Relaxed structures: ZrPtPd2

In ZrPtPd2, a fraction x of the Zr atoms was replaced by Ti. Every composition used one cell of 16 atoms with 4 of these sites, and the atoms and the lattice relaxed.

ZrPtPd2 (P4/mmm), relaxed in PBEsol:
{"group": "P4/mmm", "cell": {"a": 3.961, "c": 4.009}, "sites": [["Pd", "2e", 0, 0.5, 0.5], ["Pt", "1c", 0.5, 0.5, 0], ["Zr", "1a", 0, 0, 0]]}

ZrPtPd2 (P4/mmm), relaxed in r2SCAN+SOC:
{"group": "P4/mmm", "cell": {"a": 3.985, "c": 4.044}, "sites": [["Pd", "2e", 0, 0.5, 0.5], ["Pt", "1c", 0.5, 0.5, 0], ["Zr", "1a", 0, 0, 0]]}

ZrPtPd2 (P4/mmm), relaxed in HSE06:
{"group": "P4/mmm", "cell": {"a": 3.978, "c": 4.032}, "sites": [["Pd", "2e", 0, 0.5, 0.5], ["Pt", "1c", 0.5, 0.5, 0], ["Zr", "1a", 0, 0, 0]]}

ZrPtPd2 (P4/mmm), relaxed in HISS:
{"group": "P4/mmm", "cell": {"a": 3.972, "c": 4.027}, "sites": [["Pd", "2e", 0, 0.5, 0.5], ["Pt", "1c", 0.5, 0.5, 0], ["Zr", "1a", 0, 0, 0]]}

Zr3TiPt4Pd8 (I4/mmm), relaxed in PBEsol:
{"group": "I4/mmm", "cell": {"a": 7.871, "c": 7.979}, "sites": [["Pd", "16n", 0, 0.248, 0.2487], ["Pt", "8h", 0.2468, 0.2468, 0], ["Ti", "2a", 0, 0, 0], ["Zr", "2b", 0, 0, 0.5], ["Zr", "4c", 0, 0.5, 0]]}

Zr3TiPt4Pd8 (I4/mmm), relaxed in r2SCAN+SOC:
{"group": "I4/mmm", "cell": {"a": 7.914, "c": 8.051}, "sites": [["Pd", "16n", 0, 0.248, 0.2488], ["Pt", "8h", 0.2464, 0.2464, 0], ["Ti", "2a", 0, 0, 0], ["Zr", "2b", 0, 0, 0.5], ["Zr", "4c", 0, 0.5, 0]]}

Zr3TiPt4Pd8 (I4/mmm), relaxed in HSE06:
{"group": "I4/mmm", "cell": {"a": 7.897, "c": 8.033}, "sites": [["Pd", "16n", 0, 0.2482, 0.2494], ["Pt", "8h", 0.2461, 0.2461, 0], ["Ti", "2a", 0, 0, 0], ["Zr", "2b", 0, 0, 0.5], ["Zr", "4c", 0, 0.5, 0]]}

Zr3TiPt4Pd8 (I4/mmm), relaxed in HISS:
{"group": "I4/mmm", "cell": {"a": 7.879, "c": 8.032}, "sites": [["Pd", "16n", 0, 0.2484, 0.2502], ["Pt", "8h", 0.2453, 0.2453, 0], ["Ti", "2a", 0, 0, 0], ["Zr", "2b", 0, 0, 0.5], ["Zr", "4c", 0, 0.5, 0]]}

ZrTiPt2Pd4 (P4/mmm), relaxed in PBEsol:
{"group": "P4/mmm", "cell": {"a": 5.533, "c": 3.962}, "sites": [["Pd", "4k", 0.2458, 0.2458, 0.5], ["Pt", "2f", 0, 0.5, 0], ["Ti", "1a", 0, 0, 0], ["Zr", "1c", 0.5, 0.5, 0]]}

ZrTiPt2Pd4 (P4/mmm), relaxed in r2SCAN+SOC:
{"group": "P4/mmm", "cell": {"a": 5.562, "c": 3.997}, "sites": [["Pd", "4k", 0.2458, 0.2458, 0.5], ["Pt", "2f", 0, 0.5, 0], ["Ti", "1a", 0, 0, 0], ["Zr", "1c", 0.5, 0.5, 0]]}

ZrTiPt2Pd4 (P4/mmm), relaxed in HSE06:
{"group": "P4/mmm", "cell": {"a": 5.549, "c": 3.99}, "sites": [["Pd", "4k", 0.2462, 0.2462, 0.5], ["Pt", "2f", 0, 0.5, 0], ["Ti", "1a", 0, 0, 0], ["Zr", "1c", 0.5, 0.5, 0]]}

ZrTiPt2Pd4 (P4/mmm), relaxed in HISS:
{"group": "P4/mmm", "cell": {"a": 5.536, "c": 3.987}, "sites": [["Pd", "4k", 0.2463, 0.2463, 0.5], ["Pt", "2f", 0, 0.5, 0], ["Ti", "1a", 0, 0, 0], ["Zr", "1c", 0.5, 0.5, 0]]}

ZrTi3Pt4Pd8 (I4/mmm), relaxed in PBEsol:
{"group": "I4/mmm", "cell": {"a": 7.761, "c": 7.898}, "sites": [["Pd", "16n", 0, 0.2522, 0.249], ["Pt", "8h", 0.2463, 0.2463, 0], ["Ti", "2a", 0, 0, 0], ["Ti", "4c", 0, 0.5, 0], ["Zr", "2b", 0, 0, 0.5]]}

ZrTi3Pt4Pd8 (I4/mmm), relaxed in r2SCAN+SOC:
{"group": "I4/mmm", "cell": {"a": 7.799, "c": 7.967}, "sites": [["Pd", "16n", 0, 0.2522, 0.2491], ["Pt", "8h", 0.2459, 0.2459, 0], ["Ti", "2a", 0, 0, 0], ["Ti", "4c", 0, 0.5, 0], ["Zr", "2b", 0, 0, 0.5]]}

ZrTi3Pt4Pd8 (I4/mmm), relaxed in HSE06:
{"group": "I4/mmm", "cell": {"a": 7.782, "c": 7.951}, "sites": [["Pd", "16n", 0, 0.2521, 0.2498], ["Pt", "8h", 0.2455, 0.2455, 0], ["Ti", "2a", 0, 0, 0], ["Ti", "4c", 0, 0.5, 0], ["Zr", "2b", 0, 0, 0.5]]}

ZrTi3Pt4Pd8 (I4/mmm), relaxed in HISS:
{"group": "I4/mmm", "cell": {"a": 7.76, "c": 7.948}, "sites": [["Pd", "16n", 0, 0.252, 0.2505], ["Pt", "8h", 0.2448, 0.2448, 0], ["Ti", "2a", 0, 0, 0], ["Ti", "4c", 0, 0.5, 0], ["Zr", "2b", 0, 0, 0.5]]}

TiPtPd2 (P4/mmm), relaxed in PBEsol:
{"group": "P4/mmm", "cell": {"a": 3.853, "c": 3.925}, "sites": [["Pd", "2e", 0, 0.5, 0.5], ["Pt", "1c", 0.5, 0.5, 0], ["Ti", "1a", 0, 0, 0]]}

TiPtPd2 (P4/mmm), relaxed in r2SCAN+SOC:
{"group": "P4/mmm", "cell": {"a": 3.871, "c": 3.958}, "sites": [["Pd", "2e", 0, 0.5, 0.5], ["Pt", "1c", 0.5, 0.5, 0], ["Ti", "1a", 0, 0, 0]]}

TiPtPd2 (P4/mmm), relaxed in HSE06:
{"group": "P4/mmm", "cell": {"a": 3.863, "c": 3.949}, "sites": [["Pd", "2e", 0, 0.5, 0.5], ["Pt", "1c", 0.5, 0.5, 0], ["Ti", "1a", 0, 0, 0]]}

TiPtPd2 (P4/mmm), relaxed in HISS:
{"group": "P4/mmm", "cell": {"a": 3.852, "c": 3.945}, "sites": [["Pd", "2e", 0, 0.5, 0.5], ["Pt", "1c", 0.5, 0.5, 0], ["Ti", "1a", 0, 0, 0]]}
